Relaxed structures from a DFT study of interstitial Fe in Al2O3 (R-3c)

They can include metastable forms and reference structures, such as a clean host or a free molecule. Learned potentials proposed many of the starting structures, and made any amorphous part.

A periodic cell (Al76FeO114, charge -1, atomic moments summing to 2.8 μB), relaxed in r2SCAN:
191
Lattice="7.1392 9.6176 4.3319 11.8987 -1.3739 -4.3319 -4.7595 10.9915 -4.3319" pbc="T T T"
O 7.871 8.122 -7.574
O 5.512 9.74 -7.572
O 8.085 10.942 -7.565
Al 7.136 9.594 -6.698
Al 7.136 6.854 -6.255
Al 9.512 10.978 -6.257
Al 4.777 10.988 -6.23
O 8.776 4.23 -5.436
O 6.209 5.484 -5.416
O 10.971 5.512 -5.409
O 4.031 6.758 -5.413
O 8.788 6.752 -5.413
O 6.416 8.309 -5.399
O 11.17 8.35 -5.417
O 1.656 8.353 -5.41
O 3.841 9.612 -5.397
O 8.617 9.593 -5.405
O 1.644 10.878 -5.398
O 11.159 10.876 -5.418
O 8.769 12.473 -5.418
O 10.968 13.738 -5.417
O 8.806 15.012 -5.404
O 6.424 10.762 -5.281
O 4.007 12.486 -5.301
O 6.238 13.896 -5.21
Al 7.119 4.104 -4.574
Al 11.929 4.116 -4.596
Al 0.005 8.241 -4.57
Al 4.765 8.237 -4.565
Al 9.524 8.233 -4.571
Al 7.11 12.352 -4.59
Al 11.88 12.364 -4.576
Al 9.531 16.496 -4.567
Al 2.357 12.363 -4.548
Fe 9.759 2.371 -4.26
Al 4.752 5.494 -4.091
Al 9.523 5.5 -4.086
Al -2.379 9.619 -4.09
Al 2.382 9.611 -4.088
Al 7.149 9.596 -4.052
Al 11.887 9.608 -4.1
Al 9.505 13.741 -4.088
Al 11.911 17.89 -4.088
Al 4.754 13.751 -3.953
Al 11.825 1.316 -3.929
O 12.812 8.24 -3.257
O -1.641 11.095 -3.254
O 12.6 11.101 -3.267
O 10.435 12.366 -3.254
O 12.614 13.631 -3.255
O 14.997 15.222 -3.251
O 12.816 16.489 -3.251
O 8.062 0 -3.218
O 7.803 2.855 -3.232
O 12.652 2.892 -3.244
O 5.661 4.129 -3.243
O 10.466 4.177 -3.196
O 3.113 5.386 -3.249
O 7.868 5.376 -3.249
O 12.646 5.404 -3.246
O 0.726 6.972 -3.242
O 5.488 6.968 -3.244
O 10.249 6.986 -3.247
O -1.457 8.247 -3.249
O 3.3 8.233 -3.247
O 8.066 8.226 -3.239
O 0.73 9.499 -3.246
O 5.485 9.476 -3.219
O 10.249 9.501 -3.249
O 3.093 11.093 -3.23
O 7.88 11.096 -3.228
O 0.911 12.366 -3.244
O 5.682 12.354 -3.216
O -1.654 13.624 -3.242
O 3.086 13.636 -3.206
O 7.883 13.621 -3.223
O 10.248 15.227 -3.248
O 5.47 15.255 -3.187
O 8.066 16.49 -3.248
O 10.255 17.754 -3.246
O 10.593 1.29 -2.573
Al 14.228 10.985 -2.453
Al 4.758 2.741 -2.408
Al 14.28 2.749 -2.408
Al -2.381 6.879 -2.411
Al 2.384 6.864 -2.404
Al 7.139 6.856 -2.404
Al 11.901 6.875 -2.405
Al -0.006 10.985 -2.41
Al 4.752 10.971 -2.405
Al 9.522 10.986 -2.406
Al 2.362 15.13 -2.402
Al 7.153 15.117 -2.4
Al 11.894 15.117 -2.407
Al 9.528 19.242 -2.401
Al 9.562 2.753 -2.112
Al 4.764 -0.001 -1.924
Al 2.373 4.114 -1.926
Al 7.125 4.114 -1.93
Al 11.923 4.149 -1.91
Al 0.002 8.24 -1.925
Al 4.764 8.235 -1.921
Al 9.52 8.236 -1.925
Al 14.277 8.247 -1.93
Al 2.36 12.365 -1.917
Al 7.156 12.355 -1.928
Al 11.881 12.373 -1.926
Al -0.01 16.493 -1.925
Al 4.761 16.499 -1.911
Al 9.523 16.491 -1.924
O -0.633 4.213 -1.371
O 15.587 10.918 -1.252
O 4.026 1.482 -1.081
O 6.205 2.748 -1.069
O 1.457 2.753 -1.073
O 4.026 4.009 -1.08
O 1.687 5.623 -1.083
O 6.408 5.601 -1.082
O 11.174 5.63 -1.069
O 15.932 5.611 -1.082
O 3.849 6.873 -1.078
O 8.599 6.862 -1.081
O 13.362 6.873 -1.08
O 1.654 8.135 -1.088
O 6.42 8.121 -1.085
O 11.164 8.131 -1.08
O 15.938 8.13 -1.1
O 4.025 9.721 -1.09
O 8.795 9.716 -1.092
O 13.501 9.701 -1.095
O 1.444 10.99 -1.087
O 6.215 10.982 -1.093
O 10.972 10.989 -1.088
O 4.02 12.246 -1.103
O 8.803 12.248 -1.09
O 13.513 12.258 -1.094
O 1.626 13.854 -1.084
O 6.414 13.85 -1.101
O 11.158 13.855 -1.088
O 3.813 15.123 -1.107
O 8.601 15.121 -1.085
O 1.639 16.38 -1.081
O 6.421 16.385 -1.083
O 4.031 17.97 -1.075
O 6.227 19.228 -1.083
O 8.757 4.028 -1.026
Al 16.723 9.657 -0.38
Al 7.145 9.62 -0.255
Al 4.749 13.743 -0.325
Al 2.361 1.377 -0.248
Al 4.757 5.492 -0.24
Al 9.522 5.51 -0.22
Al 2.374 9.615 -0.246
Al 11.887 9.613 -0.237
Al 9.516 13.737 -0.241
Al 2.375 17.865 -0.234
Al 4.745 2.748 0.239
Al 2.388 6.873 0.242
Al 7.136 6.867 0.236
Al 11.905 6.874 0.242
Al 4.758 10.976 0.228
Al 9.524 10.992 0.233
Al 14.285 10.953 0.228
Al 2.359 15.122 0.228
Al 7.141 15.104 0.243
O 5.68 9.587 1.042
O 3.084 10.864 1.04
O 7.888 10.87 1.042
O 5.489 12.473 1.026
O 3.274 13.739 1.017
O 8.094 13.722 1.036
O 5.437 15.042 0.984
O 5.48 4.233 1.084
O 3.309 5.499 1.087
O 8.052 5.511 1.091
O 5.49 6.754 1.082
O 10.251 6.764 1.088
O 7.885 8.34 1.075
O 12.627 8.348 1.094
O 3.109 8.352 1.081
O 10.444 9.614 1.079
O 12.622 10.87 1.083
O 10.259 12.47 1.081
Al 4.761 8.242 1.921
Al 9.537 8.242 1.928
Al 7.154 12.353 1.952
Al 4.753 13.747 2.203
Al 7.177 9.567 2.361
O 6.481 11.007 3.128
O 6.224 8.228 3.236
O 8.813 9.487 3.239

A periodic cell (Al76FeO114, charge +1, atomic moments summing to 3 μB), relaxed in r2SCAN:
191
Lattice="7.1392 9.6176 4.3319 11.8987 -1.3739 -4.3319 -4.7595 10.9915 -4.3319" pbc="T T T"
O 7.87 8.13 -7.581
O 5.489 9.711 -7.58
O 8.079 10.975 -7.58
Al 7.145 9.611 -6.735
Al 7.134 6.876 -6.261
Al 9.525 10.993 -6.256
Al 4.764 10.966 -6.245
O 8.725 4.279 -5.462
O 6.2 5.512 -5.416
O 10.964 5.494 -5.416
O 4.026 6.761 -5.414
O 8.789 6.776 -5.416
O 1.651 8.356 -5.415
O 6.408 8.357 -5.415
O 11.169 8.356 -5.415
O 3.836 9.613 -5.412
O 8.597 9.624 -5.415
O 1.653 10.881 -5.419
O 6.413 10.878 -5.405
O 11.171 10.88 -5.415
O 4.04 12.457 -5.364
O 8.787 12.478 -5.42
O 10.975 13.738 -5.415
O 6.222 13.758 -5.367
O 8.793 15.002 -5.414
Al 7.08 4.15 -4.568
Al 11.944 4.157 -4.581
Al 0.002 8.247 -4.575
Al 4.759 8.242 -4.57
Al 9.52 8.265 -4.574
Al 2.366 12.356 -4.557
Al 7.151 12.36 -4.56
Al 11.895 12.366 -4.573
Al 9.52 16.487 -4.572
Fe 9.519 2.748 -4.332
Al 11.958 1.346 -4.095
Al 4.739 5.509 -4.09
Al 9.509 5.558 -4.087
Al -2.379 9.619 -4.094
Al 2.377 9.614 -4.089
Al 7.139 9.613 -4.089
Al 11.897 9.618 -4.093
Al 9.523 13.739 -4.09
Al 11.897 17.84 -4.089
Al 4.759 13.74 -3.976
O 12.62 2.865 -3.252
O -1.457 8.248 -3.252
O 5.488 9.503 -3.251
O 10.248 9.51 -3.251
O -1.647 11.1 -3.25
O 15.005 15.227 -3.258
O 8.064 16.488 -3.251
O 8.074 0.001 -3.248
O 10.313 1.217 -3.201
O 7.783 2.831 -3.185
O 5.66 4.135 -3.246
O 10.451 4.198 -3.198
O 3.102 5.388 -3.249
O 7.863 5.377 -3.247
O 12.642 5.393 -3.249
O 0.727 6.981 -3.245
O 5.487 6.982 -3.248
O 10.253 7.003 -3.246
O 3.302 8.245 -3.248
O 8.061 8.243 -3.25
O 12.821 8.246 -3.249
O 0.728 9.505 -3.249
O 3.103 11.097 -3.246
O 7.871 11.1 -3.25
O 12.625 11.102 -3.25
O 0.917 12.364 -3.248
O 5.687 12.356 -3.229
O 10.443 12.366 -3.249
O -1.652 13.629 -3.249
O 3.098 13.627 -3.228
O 7.875 13.626 -3.248
O 12.631 13.626 -3.243
O 5.493 15.235 -3.228
O 10.247 15.225 -3.249
O 12.821 16.48 -3.249
O 10.248 17.748 -3.249
Al 4.751 2.747 -2.402
Al 14.28 2.749 -2.406
Al -2.384 6.895 -2.419
Al 2.381 6.876 -2.408
Al 7.136 6.874 -2.404
Al 11.903 6.876 -2.403
Al -0.002 10.988 -2.407
Al 4.756 10.976 -2.408
Al 9.523 10.991 -2.408
Al 14.262 10.976 -2.416
Al 2.368 15.125 -2.407
Al 7.155 15.118 -2.409
Al 11.892 15.112 -2.408
Al 9.518 19.231 -2.404
Al 9.504 2.749 -2.145
Al 4.758 -0.006 -1.924
Al 2.389 4.123 -1.93
Al 7.109 4.132 -1.91
Al 11.915 4.136 -1.915
Al 0.001 8.247 -1.928
Al 4.76 8.241 -1.925
Al 9.515 8.248 -1.924
Al 14.275 8.237 -1.929
Al 2.364 12.361 -1.923
Al 7.151 12.354 -1.925
Al 11.897 12.365 -1.926
Al -0.004 16.487 -1.924
Al 4.763 16.503 -1.924
Al 9.52 16.49 -1.926
O 4.037 1.482 -1.083
O 1.479 2.735 -1.087
O 6.211 2.747 -1.068
O -0.643 4.039 -1.147
O 4.031 4.012 -1.082
O 1.673 5.614 -1.087
O 6.405 5.613 -1.079
O 11.169 5.61 -1.073
O 15.929 5.603 -1.081
O 3.84 6.873 -1.081
O 8.596 6.867 -1.087
O 13.356 6.867 -1.083
O 1.649 8.132 -1.082
O 6.411 8.132 -1.083
O 11.165 8.128 -1.083
O 15.924 8.11 -1.086
O 4.029 9.725 -1.083
O 8.79 9.73 -1.085
O 13.535 9.72 -1.083
O 15.726 10.915 -1.134
O 1.455 10.99 -1.081
O 6.22 10.983 -1.086
O 10.977 10.99 -1.084
O 4.026 12.244 -1.103
O 13.557 12.248 -1.08
O 8.793 12.251 -1.083
O 11.171 13.85 -1.083
O 1.644 13.852 -1.083
O 6.421 13.851 -1.104
O 3.832 15.122 -1.103
O 8.601 15.114 -1.084
O 1.648 16.378 -1.082
O 6.416 16.382 -1.086
O 4.031 17.976 -1.081
O 6.216 19.234 -1.084
O 8.764 4.01 -1.03
Al 4.76 13.739 -0.356
Al 2.399 1.361 -0.243
Al 4.756 5.498 -0.238
Al 9.517 5.511 -0.226
Al 2.376 9.615 -0.243
Al 7.142 9.614 -0.243
Al 11.882 9.608 -0.243
Al 16.668 9.554 -0.245
Al 9.523 13.736 -0.245
Al 2.38 17.865 -0.243
Al 4.755 2.751 0.245
Al 2.396 6.879 0.243
Al 7.136 6.873 0.243
Al 11.903 6.872 0.243
Al 4.761 10.976 0.226
Al 9.522 10.989 0.237
Al 14.233 10.956 0.249
Al 2.368 15.119 0.229
Al 7.153 15.122 0.225
O 5.514 12.477 1.03
O 3.297 13.721 1.035
O 5.479 15.021 1.033
O 5.486 4.236 1.083
O 3.301 5.497 1.084
O 8.058 5.504 1.086
O 5.488 6.757 1.084
O 10.249 6.762 1.082
O 3.114 8.359 1.083
O 7.867 8.355 1.083
O 12.63 8.355 1.082
O 5.682 9.619 1.087
O 10.438 9.615 1.081
O 3.109 10.877 1.073
O 7.873 10.875 1.079
O 12.606 10.873 1.087
O 10.247 12.476 1.082
O 8.068 13.74 1.068
Al 4.764 8.239 1.924
Al 9.518 8.247 1.924
Al 7.169 12.355 1.91
Al 4.775 13.739 2.145
Al 7.142 9.613 2.403
O 6.218 8.244 3.249
O 8.791 9.505 3.248
O 6.416 11.11 3.247

A periodic cell (Al76FeO114, charge +3, atomic moments summing to 1 μB), relaxed in r2SCAN:
191
Lattice="7.1392 9.6176 4.3319 11.8987 -1.3739 -4.3319 -4.7595 10.9915 -4.3319" pbc="T T T"
O 7.873 8.125 -7.577
O 5.495 9.757 -7.579
O 8.066 10.983 -7.578
Al 7.151 9.61 -6.73
Al 7.127 6.877 -6.266
Al 9.524 10.994 -6.255
Al 4.734 10.938 -6.206
O 8.768 4.118 -5.395
O 6.212 5.505 -5.418
O 10.944 5.485 -5.412
O 8.784 6.73 -5.417
O 4.032 6.753 -5.41
O 1.65 8.353 -5.416
O 6.405 8.363 -5.419
O 11.161 8.351 -5.417
O 3.828 9.596 -5.408
O 8.589 9.622 -5.418
O 1.658 10.88 -5.426
O 6.4 10.906 -5.434
O 11.166 10.878 -5.42
O 4.044 12.445 -5.356
O 8.787 12.483 -5.426
O 10.979 13.74 -5.415
O 6.236 13.767 -5.359
O 8.813 15.004 -5.408
Al 7.044 4.148 -4.574
Al 11.968 4.189 -4.583
Al 4.759 8.231 -4.562
Al 0.004 8.253 -4.581
Al 9.516 8.268 -4.578
Al 2.359 12.351 -4.551
Al 7.161 12.356 -4.552
Al 11.89 12.364 -4.58
Al 9.53 16.492 -4.563
Fe 9.519 2.748 -4.332
Al 11.993 1.348 -4.089
Al 4.736 5.506 -4.086
Al 9.495 5.591 -4.084
Al -2.379 9.63 -4.102
Al 2.376 9.609 -4.083
Al 7.136 9.61 -4.087
Al 11.887 9.612 -4.101
Al 9.529 13.74 -4.083
Al 11.901 17.836 -4.086
Al 4.759 13.74 -3.92
O 8.094 0.01 -3.252
O 10.27 1.377 -3.268
O 7.941 2.786 -3.261
O 12.604 2.881 -3.253
O 10.335 4.085 -3.267
O 7.862 5.354 -3.252
O 8.062 8.231 -3.262
O -1.448 8.265 -3.256
O 5.487 9.5 -3.255
O 10.244 9.503 -3.253
O -1.652 11.108 -3.253
O 7.868 11.096 -3.255
O 12.604 11.101 -3.255
O 0.916 12.368 -3.253
O -1.662 13.633 -3.261
O 8.067 16.489 -3.255
O 5.699 4.105 -3.246
O 3.101 5.38 -3.246
O 12.601 5.376 -3.248
O 0.722 6.982 -3.238
O 5.488 6.972 -3.247
O 10.254 6.991 -3.245
O 3.302 8.24 -3.243
O 12.825 8.251 -3.245
O 0.729 9.508 -3.249
O 3.1 11.097 -3.248
O 5.69 12.354 -3.223
O 10.439 12.365 -3.248
O 3.094 13.626 -3.223
O 7.877 13.624 -3.249
O 12.631 13.621 -3.238
O 5.495 15.239 -3.223
O 10.252 15.227 -3.243
O 15.018 15.199 -3.23
O 12.829 16.483 -3.246
O 10.257 17.753 -3.246
Al -2.354 6.924 -2.458
Al 14.219 10.987 -2.455
Al 4.746 2.742 -2.396
Al 14.294 2.748 -2.4
Al 2.381 6.875 -2.408
Al 7.131 6.883 -2.4
Al 11.9 6.883 -2.397
Al -0.006 10.992 -2.412
Al 4.753 10.968 -2.411
Al 9.521 10.986 -2.412
Al 2.363 15.131 -2.41
Al 7.163 15.12 -2.411
Al 11.894 15.111 -2.408
Al 9.512 19.221 -2.4
Al 9.514 2.749 -2.066
Al 4.758 -0.005 -1.924
Al 2.393 4.128 -1.935
Al 11.958 4.126 -1.877
Al 7.105 4.168 -1.878
Al 4.756 8.239 -1.919
Al 9.514 8.247 -1.923
Al 14.277 8.23 -1.934
Al 0.008 8.257 -1.932
Al 7.157 12.348 -1.922
Al 2.356 12.359 -1.921
Al 11.883 12.365 -1.931
Al -0.002 16.492 -1.919
Al 4.766 16.511 -1.921
Al 9.525 16.487 -1.92
O 4.038 1.49 -1.085
O 6.242 2.744 -1.1
O 1.44 2.765 -1.086
O 4.039 4.011 -1.086
O -0.802 4.083 -1.07
O 1.663 5.608 -1.087
O 6.397 5.626 -1.076
O 11.153 5.585 -1.102
O 15.934 5.61 -1.078
O 3.833 6.872 -1.078
O 8.593 6.864 -1.094
O 13.353 6.862 -1.087
O 1.64 8.125 -1.07
O 6.409 8.134 -1.083
O 11.17 8.123 -1.086
O 15.923 8.123 -1.087
O 4.025 9.725 -1.078
O 8.793 9.727 -1.089
O 13.576 9.738 -1.084
O 1.452 10.989 -1.077
O 6.218 10.981 -1.085
O 10.984 10.986 -1.086
O 15.842 11.028 -1.065
O 4.025 12.241 -1.109
O 8.795 12.25 -1.078
O 13.573 12.232 -1.079
O 11.181 13.846 -1.071
O 1.642 13.855 -1.083
O 6.425 13.853 -1.109
O 3.829 15.125 -1.109
O 8.603 15.11 -1.079
O 1.651 16.383 -1.077
O 6.419 16.382 -1.084
O 4.032 17.979 -1.077
O 6.217 19.239 -1.089
O 8.755 4.014 -1.024
Al 4.76 13.739 -0.412
Al 2.403 1.364 -0.246
Al 4.75 5.503 -0.231
Al 9.516 5.52 -0.22
Al 16.682 9.523 -0.248
Al 2.371 9.616 -0.245
Al 7.145 9.611 -0.248
Al 11.879 9.603 -0.246
Al 9.524 13.733 -0.245
Al 2.383 17.869 -0.246
Al 4.755 2.755 0.246
Al 2.4 6.884 0.246
Al 7.134 6.877 0.248
Al 11.907 6.871 0.245
Al 4.763 10.968 0.22
Al 9.529 10.985 0.231
Al 2.358 15.122 0.221
Al 7.16 15.128 0.219
Al 14.209 10.925 0.251
O 5.524 12.474 1.024
O 3.283 13.712 1.027
O 5.475 15.034 1.024
O 5.484 4.238 1.078
O 3.294 5.501 1.086
O 8.061 5.506 1.085
O 5.486 6.76 1.089
O 10.253 6.762 1.078
O 3.108 8.364 1.086
O 7.87 8.354 1.083
O 12.639 8.362 1.07
O 5.685 9.623 1.094
O 10.445 9.616 1.078
O 3.125 10.902 1.102
O 7.881 10.862 1.077
O 12.615 10.88 1.087
O 10.24 12.476 1.087
O 8.037 13.743 1.1
Al 4.764 8.24 1.923
Al 9.522 8.249 1.919
Al 7.173 12.32 1.878
Al 4.765 13.739 2.067
Al 7.147 9.605 2.4
O 8.791 9.515 3.247
O 6.216 8.257 3.261
O 6.416 11.134 3.252

A periodic cell (Al32FeO48, charge +4, net moment 2 μB), relaxed in HSE06:
81
Lattice="-4.7595 -8.2436 0 -9.5189 0 0 -4.7595 -2.7479 -8.6638" pbc="T T T"
Al -9.522 -8.266 -8.432
Al -11.932 -4.12 -8.432
Al -7.137 -4.106 -8.432
Al -14.29 -8.244 -8.247
O -8.756 -6.757 -7.651
O -11.011 -5.539 -7.651
O -8.826 -4.194 -7.65
O -8.598 -9.617 -7.577
O -13.565 -4.245 -7.578
O -6.43 -2.628 -7.577
O -13.333 -9.596 -7.545
O -15.939 -8.398 -7.545
O -11.148 -8.327 -7.54
O -13.599 -6.739 -7.544
O -6.27 -5.484 -7.541
O -11.174 -2.679 -7.541
Al -11.968 -6.867 -6.786
Al -7.127 -6.923 -6.786
Al -9.498 -2.702 -6.786
Al -4.771 -2.75 -6.763
Al -9.532 -5.497 -6.631
Al -16.681 -9.629 -6.252
Al -11.896 -9.622 -6.252
Al -14.295 -5.482 -6.252
O -15.02 -9.767 -5.413
O -10.269 -9.755 -5.408
O -12.61 -8.119 -5.412
O -7.879 -8.094 -5.397
O -15.242 -6.853 -5.413
O -10.302 -6.798 -5.375
O -12.606 -5.632 -5.398
O -8.017 -5.516 -5.375
O -10.273 -4.18 -5.375
O -5.476 -4.01 -5.408
O -8.109 -2.768 -5.397
O -12.848 -2.729 -5.408
Al -9.509 -8.354 -4.583
Al -14.291 -8.245 -4.576
Al -12.016 -4.089 -4.583
Al -7.069 -4.05 -4.582
Fe -9.531 -5.497 -4.329
Al -11.993 -6.945 -4.076
Al -7.046 -6.906 -4.075
Al -4.771 -2.749 -4.082
Al -9.553 -2.641 -4.075
O -10.953 -8.227 -3.261
O -13.586 -6.985 -3.25
O -8.789 -6.814 -3.283
O -11.044 -5.478 -3.283
O -6.456 -5.363 -3.26
O -8.76 -4.196 -3.283
O -11.183 -2.9 -3.261
O -6.214 -8.266 -3.25
O -3.819 -4.142 -3.246
O -6.452 -2.876 -3.246
O -8.793 -1.239 -3.25
O -4.042 -1.228 -3.245
Al -4.767 -5.512 -2.406
Al -7.166 -1.372 -2.406
Al -2.381 -1.365 -2.406
Al -9.53 -5.498 -2.027
Al -9.564 -8.293 -1.872
Al -14.291 -8.245 -1.895
Al -11.935 -4.072 -1.873
Al -7.094 -4.128 -1.872
O -12.632 -8.367 -1.081
O -7.888 -8.316 -1.117
O -5.497 -6.75 -1.081
O -12.792 -5.511 -1.118
O -5.462 -4.256 -1.114
O -7.914 -2.668 -1.118
O -3.123 -2.597 -1.114
O -10.464 -1.377 -1.081
O -5.729 -1.398 -1.113
O -10.236 -6.801 -1.008
O -8.05 -5.456 -1.007
O -10.306 -4.238 -1.007
Al -4.772 -2.75 -0.411
Al -11.924 -6.889 -0.226
Al -7.13 -6.875 -0.226
Al -9.54 -2.729 -0.226

A periodic cell (Al32FeO48, charge +3, net moment 1 μB), relaxed in HSE06:
81
Lattice="-4.7595 -8.2436 0 -9.5189 0 0 -4.7595 -2.7479 -8.6638" pbc="T T T"
Al -9.514 -8.262 -8.437
Al -11.915 -4.119 -8.436
Al -7.125 -4.11 -8.437
Al -14.278 -8.244 -8.261
O -8.752 -6.757 -7.651
O -8.809 -4.202 -7.65
O -8.59 -9.617 -7.58
O -11.145 -8.335 -7.551
O -10.993 -5.53 -7.649
O -6.245 -5.486 -7.553
O -13.549 -4.242 -7.58
O -11.164 -2.668 -7.551
O -6.416 -2.631 -7.58
O -13.33 -9.606 -7.547
O -15.931 -8.384 -7.545
O -13.572 -6.742 -7.546
Al -11.933 -6.866 -6.765
Al -7.125 -6.902 -6.765
Al -4.758 -2.75 -6.76
Al -9.496 -2.72 -6.768
Al -9.515 -5.498 -6.603
Al -16.667 -9.625 -6.252
Al -11.889 -9.623 -6.252
Al -14.279 -5.486 -6.252
O -15.007 -9.76 -5.411
O -10.255 -9.751 -5.413
O -12.604 -8.122 -5.41
O -7.869 -8.106 -5.403
O -15.221 -6.859 -5.411
O -10.334 -6.819 -5.396
O -12.603 -5.624 -5.403
O -7.956 -5.545 -5.4
O -10.255 -4.136 -5.394
O -5.468 -4.009 -5.413
O -8.087 -2.764 -5.403
O -12.832 -2.734 -5.411
Al -9.505 -8.33 -4.586
Al -14.277 -8.246 -4.575
Al -11.979 -4.095 -4.581
Al -7.074 -4.07 -4.588
Fe -9.518 -5.497 -4.332
Al -11.963 -6.924 -4.075
Al -7.058 -6.9 -4.082
Al -9.532 -2.665 -4.077
Al -4.76 -2.749 -4.088
O -6.205 -8.261 -3.252
O -10.95 -8.23 -3.26
O -13.569 -6.985 -3.25
O -8.782 -6.859 -3.269
O -11.081 -5.45 -3.263
O -6.434 -5.37 -3.26
O -8.703 -4.175 -3.267
O -3.816 -4.135 -3.252
O -11.168 -2.888 -3.26
O -6.433 -2.873 -3.253
O -8.782 -1.244 -3.25
O -4.03 -1.234 -3.252
Al -4.758 -5.508 -2.411
Al -7.148 -1.372 -2.411
Al -2.37 -1.369 -2.412
Al -9.522 -5.497 -2.06
Al -9.541 -8.274 -1.895
Al -14.279 -8.245 -1.903
Al -11.913 -4.093 -1.898
Al -7.104 -4.128 -1.898
O -12.621 -8.363 -1.083
O -7.873 -8.327 -1.112
O -5.488 -6.753 -1.083
O -12.793 -5.509 -1.11
O -5.466 -4.253 -1.117
O -7.893 -2.66 -1.112
O -3.106 -2.611 -1.118
O -10.448 -1.378 -1.083
O -5.707 -1.389 -1.116
O -10.229 -6.793 -1.013
O -8.044 -5.465 -1.014
O -10.286 -4.238 -1.012
Al -4.759 -2.751 -0.402
Al -11.912 -6.884 -0.226
Al -7.122 -6.876 -0.227
Al -9.523 -2.732 -0.226

A periodic cell (Al32FeO48, charge +2), relaxed in HSE06:
81
Lattice="-4.7595 -8.2436 0 -9.5189 0 0 -4.7595 -2.7479 -8.6638" pbc="T T T"
Al -9.519 -8.26 -8.435
Al -11.911 -4.115 -8.436
Al -7.126 -4.116 -8.435
Al -14.279 -8.246 -8.28
O -8.592 -9.616 -7.58
O -11.156 -8.346 -7.563
O -8.762 -6.757 -7.645
O -13.56 -6.745 -7.55
O -10.99 -5.523 -7.645
O -6.232 -5.49 -7.563
O -13.548 -4.239 -7.579
O -8.806 -4.211 -7.643
O -11.168 -2.653 -7.563
O -6.414 -2.636 -7.579
O -13.339 -9.618 -7.55
O -15.937 -8.371 -7.549
Al -4.758 -2.749 -6.751
Al -11.915 -6.871 -6.748
Al -7.133 -6.884 -6.747
Al -9.51 -2.737 -6.747
Al -9.521 -5.499 -6.562
Al -16.666 -9.624 -6.248
Al -11.891 -9.624 -6.248
Al -14.278 -5.488 -6.249
O -15.006 -9.746 -5.411
O -10.252 -9.747 -5.411
O -12.615 -8.128 -5.411
O -7.868 -8.116 -5.409
O -15.212 -6.865 -5.41
O -10.381 -6.854 -5.412
O -12.61 -5.62 -5.409
O -7.91 -5.569 -5.41
O -10.261 -4.073 -5.412
O -5.473 -4.009 -5.411
O -8.078 -2.76 -5.408
O -12.831 -2.739 -5.411
Al -9.507 -8.305 -4.581
Al -14.278 -8.246 -4.575
Al -11.954 -4.103 -4.581
Al -7.092 -4.085 -4.581
Fe -9.518 -5.497 -4.332
Al -11.945 -6.909 -4.082
Al -7.083 -6.89 -4.082
Al -9.529 -2.689 -4.081
Al -4.759 -2.749 -4.088
O -6.206 -8.255 -3.252
O -10.959 -8.234 -3.255
O -13.564 -6.985 -3.252
O -8.776 -6.923 -3.252
O -11.126 -5.426 -3.253
O -6.427 -5.375 -3.254
O -8.655 -4.14 -3.252
O -3.825 -4.13 -3.252
O -11.169 -2.879 -3.254
O -6.421 -2.866 -3.252
O -8.785 -1.248 -3.252
O -4.03 -1.249 -3.252
Al -4.759 -5.506 -2.415
Al -7.146 -1.37 -2.415
Al -2.371 -1.37 -2.415
Al -9.518 -5.496 -2.101
Al -9.527 -8.258 -1.915
Al -14.279 -8.245 -1.913
Al -11.905 -4.11 -1.915
Al -7.124 -4.124 -1.915
O -12.623 -8.359 -1.084
O -7.869 -8.342 -1.099
O -5.489 -6.756 -1.084
O -12.806 -5.505 -1.1
O -5.478 -4.25 -1.113
O -7.882 -2.648 -1.101
O -3.101 -2.624 -1.114
O -10.444 -1.378 -1.084
O -5.698 -1.377 -1.113
O -10.231 -6.784 -1.02
O -8.049 -5.472 -1.018
O -10.275 -4.238 -1.019
Al -4.758 -2.749 -0.383
Al -11.911 -6.879 -0.228
Al -7.126 -6.88 -0.227
Al -9.519 -2.735 -0.227

A periodic cell (Al32FeO48, charge +1, net moment 3 μB), relaxed in HSE06:
81
Lattice="-4.7595 -8.2436 0 -9.5189 0 0 -4.7595 -2.7479 -8.6638" pbc="T T T"
Al -9.523 -8.257 -8.434
Al -11.905 -4.114 -8.431
Al -7.126 -4.121 -8.434
Al -14.275 -8.243 -8.303
O -13.348 -9.622 -7.558
O -8.6 -9.615 -7.577
O -15.933 -8.362 -7.558
O -11.168 -8.363 -7.584
O -8.766 -6.755 -7.633
O -13.546 -6.749 -7.557
O -10.978 -5.516 -7.63
O -6.207 -5.493 -7.587
O -13.541 -4.234 -7.577
O -8.801 -4.215 -7.63
O -11.176 -2.634 -7.583
O -6.413 -2.641 -7.578
Al -11.901 -6.884 -6.74
Al -7.118 -6.87 -6.746
Al -4.759 -2.75 -6.746
Al -9.528 -2.735 -6.743
Al -9.504 -5.497 -6.519
Al -16.665 -9.617 -6.25
Al -11.898 -9.626 -6.251
Al -14.27 -5.493 -6.249
O -10.448 -6.939 -5.466
O -7.794 -5.584 -5.477
O -10.306 -3.975 -5.463
O -15.009 -9.722 -5.413
O -10.256 -9.75 -5.415
O -12.633 -8.142 -5.411
O -7.87 -8.119 -5.413
O -15.186 -6.878 -5.413
O -12.612 -5.614 -5.408
O -5.468 -4.009 -5.416
O -8.075 -2.761 -5.413
O -12.834 -2.731 -5.413
Al -9.513 -8.3 -4.578
Al -14.274 -8.246 -4.571
Al -11.949 -4.097 -4.573
Al -7.098 -4.096 -4.583
Fe -9.519 -5.497 -4.332
Al -11.939 -6.899 -4.08
Al -7.088 -6.898 -4.09
Al -9.524 -2.695 -4.085
Al -4.763 -2.748 -4.092
O -6.203 -8.263 -3.251
O -6.426 -5.381 -3.255
O -11.167 -2.875 -3.25
O -6.404 -2.853 -3.252
O -10.962 -8.234 -3.25
O -13.569 -6.986 -3.247
O -8.731 -7.019 -3.2
O -11.243 -5.411 -3.186
O -8.589 -4.056 -3.197
O -3.852 -4.117 -3.25
O -4.028 -1.273 -3.25
O -8.781 -1.245 -3.248
Al -4.767 -5.502 -2.414
Al -7.139 -1.369 -2.412
Al -2.372 -1.378 -2.413
Al -9.532 -5.498 -2.145
Al -9.51 -8.259 -1.92
Al -14.279 -8.245 -1.917
Al -11.919 -4.124 -1.917
Al -7.136 -4.111 -1.922
O -12.624 -8.353 -1.085
O -7.861 -8.361 -1.08
O -5.496 -6.76 -1.087
O -12.83 -5.502 -1.076
O -5.491 -4.245 -1.107
O -7.869 -2.632 -1.079
O -3.104 -2.633 -1.105
O -10.438 -1.38 -1.086
O -5.689 -1.373 -1.105
O -10.236 -6.779 -1.033
O -8.059 -5.478 -1.033
O -10.271 -4.24 -1.03
Al -4.762 -2.752 -0.36
Al -11.911 -6.874 -0.229
Al -7.132 -6.88 -0.232
Al -9.514 -2.738 -0.229
